Crystal record: Ca4LaY3Ir4Zn4 (C2)

Ca4LaY3Ir4Zn4 was derived from CaLaIrZn (Amm2) by replacing 75% of the La by Y in an ordered pattern.

Method
We optimised the atoms and lattice with plane-wave r2SCAN in our DFT code, keeping the symmetry. We then ran the hybrid HSEsol+SOC (our DFT code) on the result. For comparison we relaxed it with the hybrid HSE06 (our DFT code) and PBEsol (our DFT code).

Computing times, on virtual CPUs of a shared AMD EPYC server
Method | k-points | One run
r2SCAN (our DFT code) | 5×5×5 | 3.2 min on 4 CPUs
r2SCAN (VASP) | 5×5×5 | not given
PBEsol (our DFT code) | 5×5×5 | 3.6 min on 1 CPU
r2SCAN+SOC (our DFT code) | 5×5×5 | 3 min on 8 CPUs
HSEsol+SOC (our DFT code) | 5×5×5 | 15 min on 16 CPUs
HSE06 (our DFT code) | 5×5×5 | 2 min on 12 CPUs
One run is the wall time to compute the 16-atom cell from scratch, at fixed geometry with those k-points, plus any analysis of its bands, orbitals and charges, which differs between methods.

HSE06 tends to make a metal's bands too wide and its moments too large, so a GGA is often nearer to measurement. HSEsol+SOC tends to make a metal's bands too wide and its moments too large, so a GGA is often nearer to measurement. HSEsol is HSE06's screened hybrid on PBEsol in place of PBE. The density of states is a broadened average over interpolated bands, and can be 20% or more from the value at the Fermi level itself.

Structure
The crystal is monoclinic, C2 (No. 5), with a = 9.142 Å, b = 11.192 Å, c = 8.136 Å, β = 116.4°. Its sites are Ca 4c (0.249, 0.2484, 0.377), 4c (0.248, 0.7468, 0.127); Zn 4c (0.498, 0.3284, 0.256), 2b (0, 0.3315, 1/2), 2a (0, 0.3358, 0); Y 4c (0.001, 0.5307, 0.252), 2b (0, 0.0312, 1/2); La 2a (0, 0.0318, 0); Ir 4c (0.250, 0.4682, 0.620), 4c (0.250, 0.4687, 0.130).

Properties
Property | r2SCAN | HSE06 | PBEsol | HSEsol+SOC
Formation energy (eV/atom) | −0.540 | −0.500 | −0.449 | n/a
Volume per atom (Å³) | 23.30 | 23.67 | 22.55 | n/a
Density of states within 0.4 eV of E_F (states/eV per atom) | 0.59 | 0.51 | 0.63 | 0.52

It has no band gap in r2SCAN. It has none in HSEsol+SOC or HSE06 either.

Stability
At 0 K, the machine-learned potential SevenNet-l3i5 finds no imaginary vibration at the zone centre.